Relaxed structures: GaAlPAs

In GaAlPAs, one Al atom in 7 was replaced by Ge, In or Sn. All runs used one cell of 28 atoms, in which the atoms and the lattice relaxed.

Ge substituting for Al in GaAlPAs (R3m), 1 in 7, relaxed in r2SCAN (VASP):
{"group": "R3", "cell": {"a": 10.409, "c": 19.389}, "sites": [["Al", "9b", 0.0488, 0.2367, 0.6634], ["Al", "9b", 0.1416, 0.712, 0.9968], ["As", "3a", 0, 0, 0.3751], ["As", "9b", 0.0482, 0.2406, 0.0421], ["As", "9b", 0.1441, 0.7154, 0.3754], ["Ga", "3a", 0, 0, 0.5021], ["Ga", "9b", 0.0473, 0.2373, 0.1699], ["Ga", "9b", 0.1419, 0.7151, 0.5025], ["Ge", "3a", 0, 0, 0.9974], ["P", "3a", 0, 0, 0.8746], ["P", "9b", 0.0473, 0.2377, 0.5417], ["P", "9b", 0.1427, 0.7142, 0.8752]]}

Ge substituting for Al in GaAlPAs (R3m), 1 in 7, relaxed in PBEsol (VASP):
{"group": "R3", "cell": {"a": 10.393, "c": 19.387}, "sites": [["Al", "9b", 0.0491, 0.2366, 0.6629], ["Al", "9b", 0.1414, 0.7117, 0.9966], ["As", "3a", 0, 0, 0.3755], ["As", "9b", 0.0479, 0.2401, 0.0421], ["As", "9b", 0.1445, 0.7158, 0.376], ["Ga", "3a", 0, 0, 0.5022], ["Ga", "9b", 0.0472, 0.2371, 0.1699], ["Ga", "9b", 0.142, 0.7152, 0.5029], ["Ge", "3a", 0, 0, 0.9974], ["P", "3a", 0, 0, 0.875], ["P", "9b", 0.0469, 0.2376, 0.5412], ["P", "9b", 0.1426, 0.7142, 0.8749]]}

In substituting for Al in GaAlPAs (R3m), 1 in 7, relaxed in r2SCAN (VASP):
{"group": "R3", "cell": {"a": 10.467, "c": 19.402}, "sites": [["Al", "9b", 0.0456, 0.8101, 0.6695], ["Al", "9b", 0.1431, 0.4313, 0.0019], ["As", "3a", 0, 0, 0.6248], ["As", "9b", 0.0453, 0.807, 0.2925], ["As", "9b", 0.1323, 0.4146, 0.6224], ["Ga", "3a", 0, 0, 0.4975], ["Ga", "9b", 0.0477, 0.8081, 0.1659], ["Ga", "9b", 0.1416, 0.4264, 0.4966], ["In", "3a", 0, 0, 0.0019], ["P", "3a", 0, 0, 0.1319], ["P", "9b", 0.0481, 0.81, 0.7919], ["P", "9b", 0.1441, 0.4285, 0.1241]]}

In substituting for Al in GaAlPAs (R3m), 1 in 7, relaxed in PBEsol (VASP):
{"group": "R3", "cell": {"a": 10.452, "c": 19.395}, "sites": [["Al", "9b", 0.0452, 0.2354, 0.6646], ["Al", "9b", 0.1433, 0.7121, 0.9969], ["As", "3a", 0, 0, 0.3756], ["As", "9b", 0.0511, 0.2517, 0.0445], ["As", "9b", 0.1404, 0.712, 0.3746], ["Ga", "3a", 0, 0, 0.5027], ["Ga", "9b", 0.0485, 0.2402, 0.1703], ["Ga", "9b", 0.1416, 0.7144, 0.501], ["In", "3a", 0, 0, 0.9979], ["P", "3a", 0, 0, 0.8682], ["P", "9b", 0.049, 0.2382, 0.5423], ["P", "9b", 0.1433, 0.7148, 0.8745]]}

Sn substituting for Al in GaAlPAs (R3m), 1 in 7, relaxed in r2SCAN (VASP):
{"group": "R3", "cell": {"a": 10.455, "c": 19.488}, "sites": [["Al", "9b", 0.0434, 0.8089, 0.6705], ["Al", "9b", 0.1457, 0.4326, 0.0034], ["As", "3a", 0, 0, 0.6249], ["As", "9b", 0.0469, 0.8086, 0.292], ["As", "9b", 0.132, 0.4146, 0.6223], ["Ga", "3a", 0, 0, 0.4976], ["Ga", "9b", 0.0489, 0.8067, 0.1654], ["Ga", "9b", 0.1424, 0.428, 0.4949], ["P", "3a", 0, 0, 0.1315], ["P", "9b", 0.0477, 0.8094, 0.7915], ["P", "9b", 0.1437, 0.4291, 0.1244], ["Sn", "3a", 0, 0, 0.0028]]}

Sn substituting for Al in GaAlPAs (R3m), 1 in 7, relaxed in PBEsol (VASP):
{"group": "R3", "cell": {"a": 10.449, "c": 19.456}, "sites": [["Al", "9b", 0.0465, 0.2339, 0.663], ["Al", "9b", 0.142, 0.7097, 0.9959], ["As", "3a", 0, 0, 0.3755], ["As", "9b", 0.051, 0.2526, 0.0446], ["As", "9b", 0.1421, 0.7136, 0.3752], ["Ga", "3a", 0, 0, 0.5026], ["Ga", "9b", 0.0478, 0.2387, 0.1718], ["Ga", "9b", 0.1402, 0.7155, 0.5018], ["P", "3a", 0, 0, 0.8683], ["P", "9b", 0.0478, 0.2375, 0.5417], ["P", "9b", 0.1428, 0.7145, 0.8746], ["Sn", "3a", 0, 0, 0.9975]]}
